Computed properties of Mg2Lu2Pt3 (R-3m)

This crystal was modelled from Mg2Sc2Pt3 (R-3m) by replacing Sc by Lu.

How was it computed?
Structure relaxed by r2SCAN in the program VASP. Relaxed separately: PBEsol (VASP) and the machine-learned potential PET-OMat-S.

Computing times, on virtual CPUs of a shared Intel Xeon server
Method | k-points | One run
r2SCAN (VASP) | 10×10×10 | not given
r2SCAN (GPAW) | 10×10×10 | 17 min on 8 CPUs
PBEsol (VASP) | 10×10×10 | not given
LAK (VASP) | 10×10×10 | not given
OFR2 (VASP) | 10×10×10 | not given
PET-OMat-S | n/a | under 1 s on 1 CPU
One run is the wall time to compute the 7-atom cell from scratch, at fixed geometry with those k-points, plus any analysis of its bands, orbitals and charges, which differs between methods.

The density of states is a broadened average over interpolated bands, and can be 20% or more from the value at the Fermi level itself.

Where are the atoms?
The crystal is trigonal (R-3m). Its primitive cell in fractional coordinates:
a, b, c = 4.722, 4.722, 7.717 Å; α, β, γ = 107.81°, 90°, 60°
Mg 0.1301 0.7398 0.6097
Mg 0.8699 0.2602 0.3903
Lu 0.3839 0.2322 0.8482
Lu 0.6161 0.7678 0.1518
Pt 0 0 0
Pt 0.2518 0.4964 0.2446
Pt 0.7482 0.5036 0.7554

What does the calculation predict?
Formation energy (eV/atom): r2SCAN gives −1.071, PBEsol gives −0.953, PET-OMat-S gives −1.031
Volume per atom (Å³): r2SCAN gives 19.91, PBEsol gives 19.59, PET-OMat-S gives 20.26
Bulk modulus (GPa): PET-OMat-S gives 93
Density of states at E_F (states/eV per atom): r2SCAN gives 0.47, PBEsol gives 0.48

It has no band gap in r2SCAN.

What is known of its stability?
At 0 K, PET-OMat-S finds no imaginary vibration in a supercell of 56 atoms.